Relaxed structures: Ba2PtZn3Ga4

One point defect at a time was put into Ba2PtZn3Ga4: Ga vacancy (site 2 of 3); Ba interstitial. The perfect cell has 30 atoms. Its lattice was held, and the atoms relaxed.

Ba2PtZn3Ga4 (P-4m2), relaxed in r2SCAN:
{"group": "P-4m2", "cell": {"a": 4.531, "c": 10.63}, "sites": [["Ba", "2g", 0, 0.5, 0.7535], ["Ga", "1c", 0.5, 0.5, 0.5], ["Ga", "1d", 0, 0, 0.5], ["Ga", "2g", 0, 0.5, 0.1134], ["Pt", "1a", 0, 0, 0], ["Zn", "1b", 0.5, 0.5, 0], ["Zn", "2g", 0, 0.5, 0.3719]]}

Ba2PtZn3Ga4 (P-4m2), relaxed in PBEsol:
{"group": "P-4m2", "cell": {"a": 4.491, "c": 10.464}, "sites": [["Ba", "2g", 0, 0.5, 0.754], ["Ga", "1c", 0.5, 0.5, 0.5], ["Ga", "1d", 0, 0, 0.5], ["Ga", "2g", 0, 0.5, 0.1159], ["Pt", "1a", 0, 0, 0], ["Zn", "1b", 0.5, 0.5, 0], ["Zn", "2g", 0, 0.5, 0.3703]]}

A neutral Ga vacancy (site 2 of 3) in Ba2PtZn3Ga4 (P-4m2), 30-atom cell, relaxed in r2SCAN:
{"group": "C222", "cell": {"a": 6.408, "b": 19.225, "c": 10.63}, "sites": [["Ba", "4k", 0.25, 0.25, 0.7672], ["Ba", "8l", 0.2471, 0.0816, 0.2595], ["Ga", "2c", 0, 0.5, 0.5], ["Ga", "4h", 0, 0.1726, 0.5], ["Ga", "4h", 0, 0.3178, 0.5], ["Ga", "4k", 0.25, 0.25, 0.1007], ["Ga", "8l", 0.2493, 0.0793, 0.8783], ["Pt", "2a", 0, 0, 0], ["Pt", "4g", 0, 0.342, 0], ["Zn", "2b", 0, 0.5, 0], ["Zn", "4g", 0, 0.1557, 0], ["Zn", "4k", 0.25, 0.25, 0.3562], ["Zn", "8l", 0.2362, 0.4105, 0.6144]]}

A neutral Ga vacancy (site 2 of 3) in Ba2PtZn3Ga4 (P-4m2), 30-atom cell, relaxed in PBEsol:
{"group": "C222", "cell": {"a": 6.352, "b": 19.055, "c": 10.464}, "sites": [["Ba", "4k", 0.25, 0.25, 0.7689], ["Ba", "8l", 0.2479, 0.0822, 0.2603], ["Ga", "2c", 0, 0.5, 0.5], ["Ga", "4h", 0, 0.1731, 0.5], ["Ga", "4h", 0, 0.3185, 0.5], ["Ga", "4k", 0.25, 0.25, 0.099], ["Ga", "8l", 0.2489, 0.0783, 0.8728], ["Pt", "2a", 0, 0, 0], ["Pt", "4g", 0, 0.3441, 0], ["Zn", "2b", 0, 0.5, 0], ["Zn", "4g", 0, 0.1534, 0], ["Zn", "4k", 0.25, 0.25, 0.3533], ["Zn", "8l", 0.2391, 0.4108, 0.6159]]}

A neutral Ba interstitial in Ba2PtZn3Ga4 (P-4m2), 30-atom cell, relaxed in r2SCAN:
31
Lattice="4.5314 4.5314 0 -9.0629 4.5314 0 0 0 10.6295" pbc="T T T"
Ga -2.266 4.531 0.846
Ga -6.673 4.527 1.244
Ga 2.141 4.536 1.244
Ba -0.464 2.283 2.3
Ba -4.068 6.78 2.3
Zn 2.266 2.266 2.671
Ba -4.531 2.266 2.755
Zn -2.266 4.531 3.792
Zn -6.781 4.535 3.883
Zn 2.25 4.528 3.883
Ga 0 0 5.136
Ga -0.03 4.365 5.124
Ga -4.501 4.698 5.124
Ga -2.153 2.319 5.158
Ga -2.378 6.744 5.158
Ga 2.266 2.266 5.274
Zn -4.531 2.266 6.261
Zn 0.012 2.253 6.661
Zn -4.543 6.81 6.661
Ba -6.781 4.379 7.61
Ba 2.25 4.684 7.61
Ba -2.266 4.531 7.754
Ga -4.531 2.266 8.764
Ga -0.681 2.323 9.452
Ga -3.85 6.74 9.452
Ba 2.266 2.266 9.779
Pt -4.581 4.397 10.38
Pt 0.049 4.665 10.38
Pt 0 0 10.527
Zn -2.885 2.192 10.556
Zn -1.646 6.871 10.556

A neutral Ba interstitial in Ba2PtZn3Ga4 (P-4m2), 30-atom cell, relaxed in PBEsol:
31
Lattice="4.4914 4.4914 0 -8.9828 4.4914 0 0 0 10.464" pbc="T T T"
Ga -2.246 4.491 0.878
Ga -6.623 4.492 1.223
Ga 2.131 4.491 1.223
Ba -0.456 2.249 2.245
Ba -4.036 6.734 2.245
Zn 2.246 2.246 2.642
Ba -4.491 2.246 2.722
Zn -2.246 4.491 3.677
Zn -6.721 4.485 3.829
Zn 2.23 4.498 3.829
Ga -0.039 4.306 5.042
Ga -4.453 4.676 5.042
Ga 0 0 5.07
Ga -2.116 2.306 5.078
Ga -2.375 6.677 5.078
Ga 2.246 2.246 5.225
Zn -4.491 2.246 6.131
Zn 0.016 2.225 6.612
Zn -4.508 6.758 6.612
Ba -6.708 4.344 7.501
Ba 2.216 4.639 7.501
Ba -2.246 4.491 7.636
Ga -4.491 2.246 8.594
Ga -0.675 2.292 9.272
Ga -3.817 6.691 9.272
Ba 2.246 2.246 9.615
Pt -4.536 4.366 10.207
Pt 0.044 4.617 10.207
Pt 0 0 10.35
Zn -2.866 2.185 10.403
Zn -1.625 6.798 10.403
